Relaxed structures: InAlN2

Biaxial strain was applied to InAlN2 in the (0001) plane. Positive strain is tensile. Indices refer to the conventional cell of the ordered crystal (P3m1). The atoms and the rest of the lattice relaxed, so that the only stress is the imposed one.

InAlN2 (P3m1), relaxed in AM05 (SIESTA):
{"group": "P3m1", "cell": {"a": 3.319, "c": 5.468}, "sites": [["Al", "1a", 0, 0, 0.5037], ["In", "1c", "2/3", "1/3", 0.005], ["N", "1a", 0, 0, 0.8466], ["N", "1c", "2/3", "1/3", 0.4047]]}

InAlN2 (P3m1), -1.6% biaxial strain in the (0001) plane, relaxed in PBEsol (Quantum ESPRESSO):
{"group": "P3m1", "cell": {"a": 3.254, "c": 5.504}, "sites": [["Al", "1a", 0, 0, 0.5052], ["In", "1c", "2/3", "1/3", 0.0084], ["N", "1a", 0, 0, 0.8436], ["N", "1c", "2/3", "1/3", 0.4028]]}

InAlN2 (P3m1), -1.6% biaxial strain in the (0001) plane, relaxed in PBE (GPAW):
{"group": "P3m1", "cell": {"a": 3.283, "c": 5.542}, "sites": [["Al", "1a", 0, 0, 0.5055], ["In", "1c", "2/3", "1/3", 0.0076], ["N", "1a", 0, 0, 0.844], ["N", "1c", "2/3", "1/3", 0.4028]]}

InAlN2 (P3m1), -1.6% biaxial strain in the (0001) plane, relaxed in r2SCAN (VASP):
{"group": "P3m1", "cell": {"a": 3.256, "c": 5.505}, "sites": [["Al", "1a", 0, 0, 0.506], ["In", "1c", "2/3", "1/3", 0.0078], ["N", "1a", 0, 0, 0.8429], ["N", "1c", "2/3", "1/3", 0.4033]]}

InAlN2 (P3m1), -1.6% biaxial strain in the (0001) plane, relaxed in AM05 (SIESTA):
{"group": "P3m1", "cell": {"a": 3.266, "c": 5.517}, "sites": [["Al", "1a", 0, 0, 0.5049], ["In", "1c", "2/3", "1/3", 0.0084], ["N", "1a", 0, 0, 0.8437], ["N", "1c", "2/3", "1/3", 0.403]]}

InAlN2 (P3m1), -0.8% biaxial strain in the (0001) plane, relaxed in PBEsol (Quantum ESPRESSO):
{"group": "P3m1", "cell": {"a": 3.281, "c": 5.479}, "sites": [["Al", "1a", 0, 0, 0.5046], ["In", "1c", "2/3", "1/3", 0.0068], ["N", "1a", 0, 0, 0.8451], ["N", "1c", "2/3", "1/3", 0.4036]]}

InAlN2 (P3m1), -0.8% biaxial strain in the (0001) plane, relaxed in PBE (GPAW):
{"group": "P3m1", "cell": {"a": 3.31, "c": 5.519}, "sites": [["Al", "1a", 0, 0, 0.505], ["In", "1c", "2/3", "1/3", 0.006], ["N", "1a", 0, 0, 0.8454], ["N", "1c", "2/3", "1/3", 0.4035]]}

InAlN2 (P3m1), -0.8% biaxial strain in the (0001) plane, relaxed in r2SCAN (VASP):
{"group": "P3m1", "cell": {"a": 3.283, "c": 5.481}, "sites": [["Al", "1a", 0, 0, 0.5055], ["In", "1c", "2/3", "1/3", 0.0062], ["N", "1a", 0, 0, 0.8442], ["N", "1c", "2/3", "1/3", 0.4041]]}

InAlN2 (P3m1), -0.8% biaxial strain in the (0001) plane, relaxed in AM05 (SIESTA):
{"group": "P3m1", "cell": {"a": 3.292, "c": 5.493}, "sites": [["Al", "1a", 0, 0, 0.5043], ["In", "1c", "2/3", "1/3", 0.0067], ["N", "1a", 0, 0, 0.8451], ["N", "1c", "2/3", "1/3", 0.4039]]}

InAlN2 (P3m1), +0.8% biaxial strain in the (0001) plane, relaxed in PBEsol (Quantum ESPRESSO):
{"group": "P3m1", "cell": {"a": 3.333, "c": 5.429}, "sites": [["Al", "1a", 0, 0, 0.5035], ["In", "1c", "2/3", "1/3", 0.0034], ["N", "1a", 0, 0, 0.848], ["N", "1c", "2/3", "1/3", 0.4052]]}

InAlN2 (P3m1), +0.8% biaxial strain in the (0001) plane, relaxed in PBE (GPAW):
{"group": "P3m1", "cell": {"a": 3.363, "c": 5.47}, "sites": [["Al", "1a", 0, 0, 0.504], ["In", "1c", "2/3", "1/3", 0.0028], ["N", "1a", 0, 0, 0.8482], ["N", "1c", "2/3", "1/3", 0.405]]}

InAlN2 (P3m1), +0.8% biaxial strain in the (0001) plane, relaxed in r2SCAN (VASP):
{"group": "P3m1", "cell": {"a": 3.336, "c": 5.433}, "sites": [["Al", "1a", 0, 0, 0.5045], ["In", "1c", "2/3", "1/3", 0.0029], ["N", "1a", 0, 0, 0.8471], ["N", "1c", "2/3", "1/3", 0.4056]]}

InAlN2 (P3m1), +0.8% biaxial strain in the (0001) plane, relaxed in AM05 (SIESTA):
{"group": "P3m1", "cell": {"a": 3.345, "c": 5.442}, "sites": [["Al", "1a", 0, 0, 0.5031], ["In", "1c", "2/3", "1/3", 0.0032], ["N", "1a", 0, 0, 0.8481], ["N", "1c", "2/3", "1/3", 0.4056]]}

InAlN2 (P3m1), +1.6% biaxial strain in the (0001) plane, relaxed in PBEsol (Quantum ESPRESSO):
{"group": "P3m1", "cell": {"a": 3.36, "c": 5.403}, "sites": [["Al", "1a", 0, 0, 0.5029], ["In", "1c", "2/3", "1/3", 0.0016], ["N", "1a", 0, 0, 0.8495], ["N", "1c", "2/3", "1/3", 0.4059]]}

InAlN2 (P3m1), +1.6% biaxial strain in the (0001) plane, relaxed in PBE (GPAW):
{"group": "P3m1", "cell": {"a": 3.39, "c": 5.445}, "sites": [["Al", "1a", 0, 0, 0.5035], ["In", "1c", "2/3", "1/3", 0.0011], ["N", "1a", 0, 0, 0.8496], ["N", "1c", "2/3", "1/3", 0.4057]]}

InAlN2 (P3m1), +1.6% biaxial strain in the (0001) plane, relaxed in r2SCAN (VASP):
{"group": "P3m1", "cell": {"a": 3.362, "c": 5.408}, "sites": [["Al", "1a", 0, 0, 0.504], ["In", "1c", "2/3", "1/3", 0.0012], ["N", "1a", 0, 0, 0.8485], ["N", "1c", "2/3", "1/3", 0.4063]]}

InAlN2 (P3m1), +1.6% biaxial strain in the (0001) plane, relaxed in AM05 (SIESTA):
{"group": "P3m1", "cell": {"a": 3.372, "c": 5.416}, "sites": [["Al", "1a", 0, 0, 0.5025], ["In", "1c", "2/3", "1/3", 0.0014], ["N", "1a", 0, 0, 0.8497], ["N", "1c", "2/3", "1/3", 0.4064]]}

InAlN2 (P3m1), +1.6% biaxial strain in the (0001) plane, other dimensions held, relaxed in PBEsol (Quantum ESPRESSO):
{"group": "P3m1", "cell": {"a": 3.36, "c": 5.454}, "sites": [["Al", "1a", 0, 0, 0.5038], ["In", "1c", "2/3", "1/3", 0.0025], ["N", "1a", 0, 0, 0.8486], ["N", "1c", "2/3", "1/3", 0.4052]]}

InAlN2 (P3m1), +1.6% biaxial strain in the (0001) plane, other dimensions held, relaxed in PBE (GPAW):
{"group": "P3m1", "cell": {"a": 3.39, "c": 5.495}, "sites": [["Al", "1a", 0, 0, 0.5043], ["In", "1c", "2/3", "1/3", 0.0019], ["N", "1a", 0, 0, 0.8488], ["N", "1c", "2/3", "1/3", 0.405]]}

InAlN2 (P3m1), +1.6% biaxial strain in the (0001) plane, other dimensions held, relaxed in r2SCAN (VASP):
{"group": "P3m1", "cell": {"a": 3.362, "c": 5.457}, "sites": [["Al", "1a", 0, 0, 0.5048], ["In", "1c", "2/3", "1/3", 0.0019], ["N", "1a", 0, 0, 0.8477], ["N", "1c", "2/3", "1/3", 0.4056]]}

InAlN2 (P3m1), +1.6% biaxial strain in the (0001) plane, other dimensions held, relaxed in AM05 (SIESTA):
{"group": "P3m1", "cell": {"a": 3.372, "c": 5.468}, "sites": [["Al", "1a", 0, 0, 0.5034], ["In", "1c", "2/3", "1/3", 0.0023], ["N", "1a", 0, 0, 0.8487], ["N", "1c", "2/3", "1/3", 0.4055]]}
